Relaxed structures: AlN

Films of AlN were cut with (10-10) or (11-20) faces. Each has the bulk's composition, and bare surfaces. The in-plane lattice was held at the bulk's, and all atoms relaxed.

The (11-20) surface of AlN (P63mc), 11.0 Å film, relaxed in PBE (GPAW):
28
Lattice="5.028 0 0 0 5.4317 0 0 0 22.3962" pbc="T T F"
N 3.155 0.91 6.498
N 0.641 4.521 6.498
Al 4.939 0.738 6.687
Al 2.425 4.694 6.687
Al 2.534 1.821 8.01
Al 0.02 3.611 8.01
N 0.617 1.811 8.051
N 3.131 3.621 8.051
Al 0.01 0.899 9.639
N 3.117 0.916 9.624
N 0.603 4.516 9.624
Al 2.524 4.532 9.639
N 0.607 1.809 11.198
Al 2.526 1.812 11.198
Al 0.012 3.62 11.198
N 3.122 3.623 11.198
Al 0.01 0.899 12.758
N 3.117 0.916 12.772
N 0.603 4.516 12.772
Al 2.524 4.532 12.758
N 0.617 1.811 14.345
N 3.131 3.621 14.345
Al 2.534 1.821 14.386
Al 0.02 3.611 14.386
Al 4.939 0.738 15.71
Al 2.425 4.694 15.71
N 3.155 0.91 15.898
N 0.641 4.521 15.898
